Orthorhombic NbWB2 from first principles

The starting structure is a calculated one from the Alexandria database (agm005771582).

Method
We optimised the atoms and lattice with plane-wave r2SCAN, keeping the symmetry. For comparison we relaxed it with PBEsol.

Computing times, on virtual CPUs of a shared AMD EPYC server
Method | k-points | One run
r2SCAN | 12×8×6 | 77 s on 1 CPU
PBEsol | 12×8×6 | 57 s on 1 CPU
r2SCAN+SOC | 12×8×6 | 84 s on 2 CPUs
HSE06 | 10×7×5 | 66 s on 4 CPUs
HISS | 10×7×5 | 59 s on 4 CPUs
PBEsol+DMFT (w2dynamics) | 12×8×6 | not given
One run is the wall time to compute the 8-atom cell from scratch, at fixed geometry with those k-points, plus any analysis of its bands, orbitals and charges, which differs between methods. DMFT's k-points and times are for primitive cells, which can have fewer atoms, and one run covers its bands and all the iterations of its loop.

The resistivity is only the part that phonons cause in a perfect, ordered crystal, by the Boltzmann equation with harmonic phonons and no thermal expansion. In tests, half of 74 compounds measured 1.1 to 2 times r2SCAN's value, or 1.2 to 2.1 times PBEsol's, in part from their defects. A quarter measured more, carbides often several times as much, and a few about a third less than was computed. Spin-orbit coupling is left out, and can matter with W: in tests with Ta, W, Re, Ir and Pt, leaving it out put the resistivity 4 to 36% low. The mean over directions is the inverse of the mean conductivity, and is near a polycrystal's value.

Structure
The crystal is orthorhombic (Pmc21). Its primitive cell in extended XYZ format, in Å:
8
Lattice="3.1318 0 0 0 4.6015 0 0 0 6.0197" pbc="T T T"
B 0 1.648 3.85
B 0 2.953 0.84
B 1.566 0.714 4.255
B 1.566 3.888 1.246
Nb 0 0.592 6.018
Nb 0 4.009 3.008
W 1.566 1.701 2.112
W 1.566 2.901 5.121

Stability
At 0 K, r2SCAN finds no imaginary vibration in a supercell of 192 atoms.

Properties
Formation energy (eV/atom): r2SCAN gives −0.625, PBEsol gives −0.650
Volume per atom (Å³): r2SCAN gives 10.84, PBEsol gives 10.71
Resistivity from phonons at 300 K (mean over directions), in μΩ cm: r2SCAN gives 20.5, PBEsol gives 19.0
Bulk modulus (GPa): PBEsol gives 318

It has no band gap in r2SCAN, and the states at the Fermi level are mainly W d and Nb d. It has none in HSE06 or HISS either. Dynamical mean-field theory (PBEsol+DMFT in w2dynamics; U = 3 eV and J = 0.48 eV on Nb d) describes the paramagnet at 600 K. Such results depend on U and J. The paramagnet is a Fermi liquid. It has a mass enhancement of 1.0 and no large unscreened d moment.